Relaxed structures: TiRh7

Biaxial strain was applied to TiRh7 in the (001) plane. Positive strain is tensile. The atoms and the rest of the lattice relaxed, so that the only stress is the imposed one.

TiRh7 (Fm-3m), relaxed in LDA (VASP):
{"group": "Fm-3m", "cell": {"a": 7.525}, "sites": [["Rh", "4b", 0, 0, 0.5], ["Rh", "24d", 0, 0.25, 0.25], ["Ti", "4a", 0, 0, 0]]}

TiRh7 (Fm-3m), relaxed in vdW-DF3-opt1 (Quantum ESPRESSO):
{"group": "Fm-3m", "cell": {"a": 7.605}, "sites": [["Rh", "4b", 0, 0, 0.5], ["Rh", "24d", 0, 0.25, 0.25], ["Ti", "4a", 0, 0, 0]]}

TiRh7 (Fm-3m), relaxed in HSEsol (our DFT code):
{"group": "Fm-3m", "cell": {"a": 7.52}, "sites": [["Rh", "4b", 0, 0, 0.5], ["Rh", "24d", 0, 0.25, 0.25], ["Ti", "4a", 0, 0, 0]]}

TiRh7 (Fm-3m), relaxed in optB88-vdW (CP2K):
{"group": "Fm-3m", "cell": {"a": 7.704}, "sites": [["Rh", "4b", 0, 0, 0.5], ["Rh", "24d", 0, 0.25, 0.25], ["Ti", "4a", 0, 0, 0]]}

TiRh7 (Fm-3m), +1% biaxial strain in the (001) plane, relaxed in r2SCAN (our DFT code):
{"group": "I4/mmm", "cell": {"a": 5.44, "c": 7.546}, "sites": [["Rh", "2b", 0, 0, 0.5], ["Rh", "4c", 0, 0.5, 0], ["Rh", "8f", 0.25, 0.25, 0.25], ["Ti", "2a", 0, 0, 0]]}

TiRh7 (Fm-3m), +1% biaxial strain in the (001) plane, relaxed in PBEsol (our DFT code):
{"group": "I4/mmm", "cell": {"a": 5.411, "c": 7.507}, "sites": [["Rh", "2b", 0, 0, 0.5], ["Rh", "4c", 0, 0.5, 0], ["Rh", "8f", 0.25, 0.25, 0.25], ["Ti", "2a", 0, 0, 0]]}

TiRh7 (Fm-3m), +1% biaxial strain in the (001) plane, relaxed in LDA (VASP):
{"group": "I4/mmm", "cell": {"a": 5.374, "c": 7.455}, "sites": [["Rh", "2b", 0, 0, 0.5], ["Rh", "4c", 0, 0.5, 0], ["Rh", "8f", 0.25, 0.25, 0.25], ["Ti", "2a", 0, 0, 0]]}

TiRh7 (Fm-3m), +1% biaxial strain in the (001) plane, relaxed in r2SCAN+SOC (our DFT code):
{"group": "I4/mmm", "cell": {"a": 5.44, "c": 7.547}, "sites": [["Rh", "2b", 0, 0, 0.5], ["Rh", "4c", 0, 0.5, 0], ["Rh", "8f", 0.25, 0.25, 0.25], ["Ti", "2a", 0, 0, 0]]}

TiRh7 (Fm-3m), +1% biaxial strain in the (001) plane, relaxed in HSEsol (our DFT code):
{"group": "I4/mmm", "cell": {"a": 5.371, "c": 7.451}, "sites": [["Rh", "2b", 0, 0, 0.5], ["Rh", "4c", 0, 0.5, 0], ["Rh", "8f", 0.25, 0.25, 0.25], ["Ti", "2a", 0, 0, 0]]}

TiRh7 (Fm-3m), +1% biaxial strain in the (001) plane, relaxed in HSE06 (our DFT code):
{"group": "I4/mmm", "cell": {"a": 5.412, "c": 7.509}, "sites": [["Rh", "2b", 0, 0, 0.5], ["Rh", "4c", 0, 0.5, 0], ["Rh", "8f", 0.25, 0.25, 0.25], ["Ti", "2a", 0, 0, 0]]}

TiRh7 (Fm-3m), +2% biaxial strain in the (001) plane, relaxed in r2SCAN (our DFT code):
{"group": "I4/mmm", "cell": {"a": 5.493, "c": 7.476}, "sites": [["Rh", "2b", 0, 0, 0.5], ["Rh", "4c", 0, 0.5, 0], ["Rh", "8f", 0.25, 0.25, 0.25], ["Ti", "2a", 0, 0, 0]]}

TiRh7 (Fm-3m), +2% biaxial strain in the (001) plane, relaxed in PBEsol (our DFT code):
{"group": "I4/mmm", "cell": {"a": 5.464, "c": 7.438}, "sites": [["Rh", "2b", 0, 0, 0.5], ["Rh", "4c", 0, 0.5, 0], ["Rh", "8f", 0.25, 0.25, 0.25], ["Ti", "2a", 0, 0, 0]]}

TiRh7 (Fm-3m), +2% biaxial strain in the (001) plane, relaxed in LDA (VASP):
{"group": "I4/mmm", "cell": {"a": 5.427, "c": 7.385}, "sites": [["Rh", "2b", 0, 0, 0.5], ["Rh", "4c", 0, 0.5, 0], ["Rh", "8f", 0.25, 0.25, 0.25], ["Ti", "2a", 0, 0, 0]]}

TiRh7 (Fm-3m), +2% biaxial strain in the (001) plane, relaxed in r2SCAN+SOC (our DFT code):
{"group": "I4/mmm", "cell": {"a": 5.494, "c": 7.477}, "sites": [["Rh", "2b", 0, 0, 0.5], ["Rh", "4c", 0, 0.5, 0], ["Rh", "8f", 0.25, 0.25, 0.25], ["Ti", "2a", 0, 0, 0]]}

TiRh7 (Fm-3m), +2% biaxial strain in the (001) plane, relaxed in HSEsol (our DFT code):
{"group": "I4/mmm", "cell": {"a": 5.424, "c": 7.381}, "sites": [["Rh", "2b", 0, 0, 0.5], ["Rh", "4c", 0, 0.5, 0], ["Rh", "8f", 0.25, 0.25, 0.25], ["Ti", "2a", 0, 0, 0]]}

TiRh7 (Fm-3m), +2% biaxial strain in the (001) plane, relaxed in HSE06 (our DFT code):
{"group": "I4/mmm", "cell": {"a": 5.466, "c": 7.439}, "sites": [["Rh", "2b", 0, 0, 0.5], ["Rh", "4c", 0, 0.5, 0], ["Rh", "8f", 0.25, 0.25, 0.25], ["Ti", "2a", 0, 0, 0]]}

TiRh7 (Fm-3m), +3% biaxial strain in the (001) plane, relaxed in r2SCAN (our DFT code):
{"group": "I4/mmm", "cell": {"a": 5.547, "c": 7.406}, "sites": [["Rh", "2b", 0, 0, 0.5], ["Rh", "4c", 0, 0.5, 0], ["Rh", "8f", 0.25, 0.25, 0.25], ["Ti", "2a", 0, 0, 0]]}

TiRh7 (Fm-3m), +3% biaxial strain in the (001) plane, relaxed in PBEsol (our DFT code):
{"group": "I4/mmm", "cell": {"a": 5.518, "c": 7.369}, "sites": [["Rh", "2b", 0, 0, 0.5], ["Rh", "4c", 0, 0.5, 0], ["Rh", "8f", 0.25, 0.25, 0.25], ["Ti", "2a", 0, 0, 0]]}

TiRh7 (Fm-3m), +3% biaxial strain in the (001) plane, relaxed in LDA (VASP):
{"group": "I4/mmm", "cell": {"a": 5.48, "c": 7.315}, "sites": [["Rh", "2b", 0, 0, 0.5], ["Rh", "4c", 0, 0.5, 0], ["Rh", "8f", 0.25, 0.25, 0.25], ["Ti", "2a", 0, 0, 0]]}

TiRh7 (Fm-3m), +3% biaxial strain in the (001) plane, relaxed in vdW-DF3-opt1 (Quantum ESPRESSO):
{"group": "I4/mmm", "cell": {"a": 5.539, "c": 7.395}, "sites": [["Rh", "2b", 0, 0, 0.5], ["Rh", "4c", 0, 0.5, 0], ["Rh", "8f", 0.25, 0.25, 0.25], ["Ti", "2a", 0, 0, 0]]}

TiRh7 (Fm-3m), +3% biaxial strain in the (001) plane, relaxed in r2SCAN+SOC (our DFT code):
{"group": "I4/mmm", "cell": {"a": 5.548, "c": 7.407}, "sites": [["Rh", "2b", 0, 0, 0.5], ["Rh", "4c", 0, 0.5, 0], ["Rh", "8f", 0.25, 0.25, 0.25], ["Ti", "2a", 0, 0, 0]]}

TiRh7 (Fm-3m), +3% biaxial strain in the (001) plane, relaxed in HSEsol (our DFT code):
{"group": "I4/mmm", "cell": {"a": 5.477, "c": 7.31}, "sites": [["Rh", "2b", 0, 0, 0.5], ["Rh", "4c", 0, 0.5, 0], ["Rh", "8f", 0.25, 0.25, 0.25], ["Ti", "2a", 0, 0, 0]]}

TiRh7 (Fm-3m), +3% biaxial strain in the (001) plane, relaxed in HSE06 (our DFT code):
{"group": "I4/mmm", "cell": {"a": 5.519, "c": 7.369}, "sites": [["Rh", "2b", 0, 0, 0.5], ["Rh", "4c", 0, 0.5, 0], ["Rh", "8f", 0.25, 0.25, 0.25], ["Ti", "2a", 0, 0, 0]]}

TiRh7 (Fm-3m), +3% biaxial strain in the (001) plane, relaxed in optB88-vdW (CP2K):
{"group": "I4/mmm", "cell": {"a": 5.611, "c": 7.493}, "sites": [["Rh", "2b", 0, 0, 0.5], ["Rh", "4c", 0, 0.5, 0], ["Rh", "8f", 0.25, 0.25, 0.25], ["Ti", "2a", 0, 0, 0]]}

TiRh7 (Fm-3m), +3% biaxial strain in the (001) plane, other dimensions held, relaxed in r2SCAN (our DFT code):
{"group": "I4/mmm", "cell": {"a": 5.547, "c": 7.617}, "sites": [["Rh", "2b", 0, 0, 0.5], ["Rh", "4c", 0, 0.5, 0], ["Rh", "8f", 0.25, 0.25, 0.25], ["Ti", "2a", 0, 0, 0]]}

TiRh7 (Fm-3m), +3% biaxial strain in the (001) plane, other dimensions held, relaxed in PBEsol (our DFT code):
{"group": "I4/mmm", "cell": {"a": 5.518, "c": 7.576}, "sites": [["Rh", "2b", 0, 0, 0.5], ["Rh", "4c", 0, 0.5, 0], ["Rh", "8f", 0.25, 0.25, 0.25], ["Ti", "2a", 0, 0, 0]]}

TiRh7 (Fm-3m), +3% biaxial strain in the (001) plane, other dimensions held, relaxed in LDA (VASP):
{"group": "I4/mmm", "cell": {"a": 5.48, "c": 7.524}, "sites": [["Rh", "2b", 0, 0, 0.5], ["Rh", "4c", 0, 0.5, 0], ["Rh", "8f", 0.25, 0.25, 0.25], ["Ti", "2a", 0, 0, 0]]}

TiRh7 (Fm-3m), +3% biaxial strain in the (001) plane, other dimensions held, relaxed in r2SCAN+SOC (our DFT code):
{"group": "I4/mmm", "cell": {"a": 5.548, "c": 7.617}, "sites": [["Rh", "2b", 0, 0, 0.5], ["Rh", "4c", 0, 0.5, 0], ["Rh", "8f", 0.25, 0.25, 0.25], ["Ti", "2a", 0, 0, 0]]}

TiRh7 (Fm-3m), +3% biaxial strain in the (001) plane, other dimensions held, relaxed in HSEsol (our DFT code):
{"group": "I4/mmm", "cell": {"a": 5.477, "c": 7.52}, "sites": [["Rh", "2b", 0, 0, 0.5], ["Rh", "4c", 0, 0.5, 0], ["Rh", "8f", 0.25, 0.25, 0.25], ["Ti", "2a", 0, 0, 0]]}

TiRh7 (Fm-3m), +3% biaxial strain in the (001) plane, other dimensions held, relaxed in HSE06 (our DFT code):
{"group": "I4/mmm", "cell": {"a": 5.519, "c": 7.578}, "sites": [["Rh", "2b", 0, 0, 0.5], ["Rh", "4c", 0, 0.5, 0], ["Rh", "8f", 0.25, 0.25, 0.25], ["Ti", "2a", 0, 0, 0]]}
